Nb2Sn3Te10 (C2/m)

This crystal was modelled from Nb2Sn3S10 (C2/m; itself made from SnS2 by substitution) by replacing S by Te.

How was it computed?
r2SCAN+D3(BJ): meta-GGA DFT (our DFT code), gave the structure
rVV10: plane-wave DFT (our DFT code), relaxed for itself

Computing times, on virtual CPUs of a shared AMD EPYC server
Method | k-points | One run
r2SCAN+D3(BJ) (our DFT code) | 7×5×7 | 98 s on 4 CPUs
r2SCAN+D3(BJ) (VASP) | 7×5×7 | not given
rVV10 (our DFT code) | 7×5×7 | 2.5 min on 2 CPUs
mBEEF (VASP) | 7×5×7 | not given
r2SCAN (our DFT code) | 7×5×7 | 96 s on 4 CPUs
HISS (our DFT code) | 4×3×4 | 70 s on 8 CPUs
HSE06+D3(BJ) (our DFT code) | 4×3×4 | 65 s on 8 CPUs
One run is the wall time to compute the 15-atom cell from scratch, at fixed geometry with those k-points, plus any analysis of its bands, orbitals and charges, which differs between methods.

The density of states is a broadened average over interpolated bands, and can be 20% or more from the value at the Fermi level itself.

What does the calculation predict?
Property | r2SCAN+D3(BJ) | rVV10
Formation energy (eV/atom) | −0.264 | −0.190
Volume per atom (Å³) | 30.63 | 31.82
Density of states within 0.4 eV of E_F (states/eV per atom) | 0.47 | 0.60

It has no band gap in r2SCAN+D3(BJ), and the states at the Fermi level are mainly Te p and Nb d.

Where are the atoms?
The crystal is monoclinic, C2/m (No. 12), with a = 37.109 Å, b = 3.829 Å, c = 6.471 Å, β = 92.4°. Its sites are Te 4i (0.6607, 0, 0.258), 4i (0.2674, 0, 0.280), 4i (0.1301, 0, 0.740), 4i (0.0693, 0, 0.258), 4i (0.4624, 0, 0.266); Nb 4i (0.4007, 0, 0.005); Sn 4i (0.2016, 0, 0.006), 2a (0, 0, 0).